Relaxed structures: PdNiIn2

In PdNiIn2, every Ni atom was replaced by Cu, Rh or Au. Each began in the structure of PdNiIn2, and the atoms and the lattice relaxed within its symmetry.

PdNiIn2 (P4/mmm), relaxed in PBEsol (our DFT code):
{"group": "P4/mmm", "cell": {"a": 3.15, "c": 6.458}, "sites": [["In", "2h", 0.5, 0.5, 0.2359], ["Ni", "1a", 0, 0, 0], ["Pd", "1b", 0, 0, 0.5]]}

PdNiIn2 (P4/mmm), relaxed in LDA (VASP):
{"group": "P4/mmm", "cell": {"a": 3.118, "c": 6.407}, "sites": [["In", "2h", 0.5, 0.5, 0.2351], ["Ni", "1a", 0, 0, 0], ["Pd", "1b", 0, 0, 0.5]]}

PdNiIn2 (P4/mmm), relaxed in vdW-DF-cx (SIESTA):
{"group": "P4/mmm", "cell": {"a": 3.171, "c": 6.538}, "sites": [["In", "2h", 0.5, 0.5, 0.2362], ["Ni", "1a", 0, 0, 0], ["Pd", "1b", 0, 0, 0.5]]}

PdCuIn2 (P4/mmm), relaxed in PBEsol (our DFT code):
{"group": "P4/mmm", "cell": {"a": 3.293, "c": 6.191}, "sites": [["Cu", "1a", 0, 0, 0], ["In", "2h", 0.5, 0.5, 0.246], ["Pd", "1b", 0, 0, 0.5]]}

PdCuIn2 (P4/mmm), relaxed in LDA (VASP):
{"group": "P4/mmm", "cell": {"a": 3.268, "c": 6.105}, "sites": [["Cu", "1a", 0, 0, 0], ["In", "2h", 0.5, 0.5, 0.2454], ["Pd", "1b", 0, 0, 0.5]]}

PdCuIn2 (P4/mmm), relaxed in vdW-DF-cx (SIESTA):
{"group": "P4/mmm", "cell": {"a": 3.329, "c": 6.255}, "sites": [["Cu", "1a", 0, 0, 0], ["In", "2h", 0.5, 0.5, 0.2471], ["Pd", "1b", 0, 0, 0.5]]}

PdRhIn2 (P4/mmm), relaxed in LDA (VASP):
{"group": "P4/mmm", "cell": {"a": 3.072, "c": 6.896}, "sites": [["In", "2h", 0.5, 0.5, 0.2446], ["Pd", "1b", 0, 0, 0.5], ["Rh", "1a", 0, 0, 0]]}

PdRhIn2 (P4/mmm), relaxed in vdW-DF-cx (SIESTA):
{"group": "P4/mmm", "cell": {"a": 3.145, "c": 6.913}, "sites": [["In", "2h", 0.5, 0.5, 0.2444], ["Pd", "1b", 0, 0, 0.5], ["Rh", "1a", 0, 0, 0]]}

PdAuIn2 (P4/mmm), relaxed in PBEsol (our DFT code):
{"group": "P4/mmm", "cell": {"a": 3.351, "c": 6.527}, "sites": [["Au", "1a", 0, 0, 0], ["In", "2h", 0.5, 0.5, 0.2609], ["Pd", "1b", 0, 0, 0.5]]}

PdAuIn2 (P4/mmm), relaxed in LDA (VASP):
{"group": "P4/mmm", "cell": {"a": 3.323, "c": 6.46}, "sites": [["Au", "1a", 0, 0, 0], ["In", "2h", 0.5, 0.5, 0.2611], ["Pd", "1b", 0, 0, 0.5]]}

PdAuIn2 (P4/mmm), relaxed in vdW-DF-cx (SIESTA):
{"group": "P4/mmm", "cell": {"a": 3.331, "c": 6.823}, "sites": [["Au", "1a", 0, 0, 0], ["In", "2h", 0.5, 0.5, 0.2632], ["Pd", "1b", 0, 0, 0.5]]}

PdAuIn2 (P4/mmm), held on the lattice of PdNiIn2, relaxed in r2SCAN (our DFT code):
{"group": "P4/mmm", "cell": {"a": 3.162, "c": 6.511}, "sites": [["Au", "1a", 0, 0, 0], ["In", "2h", 0.5, 0.5, 0.2611], ["Pd", "1b", 0, 0, 0.5]]}

PdAuIn2 (P4/mmm), held on the lattice of PdNiIn2, relaxed in PBEsol (our DFT code):
{"group": "P4/mmm", "cell": {"a": 3.15, "c": 6.458}, "sites": [["Au", "1a", 0, 0, 0], ["In", "2h", 0.5, 0.5, 0.2609], ["Pd", "1b", 0, 0, 0.5]]}

PdAuIn2 (P4/mmm), held on the lattice of PdNiIn2, relaxed in LDA (VASP):
{"group": "P4/mmm", "cell": {"a": 3.118, "c": 6.406}, "sites": [["Au", "1a", 0, 0, 0], ["In", "2h", 0.5, 0.5, 0.261], ["Pd", "1b", 0, 0, 0.5]]}

PdAuIn2 (P4/mmm), held on the lattice of PdNiIn2, relaxed in vdW-DF-cx (SIESTA):
{"group": "P4/mmm", "cell": {"a": 3.171, "c": 6.54}, "sites": [["Au", "1a", 0, 0, 0], ["In", "2h", 0.5, 0.5, 0.2626], ["Pd", "1b", 0, 0, 0.5]]}
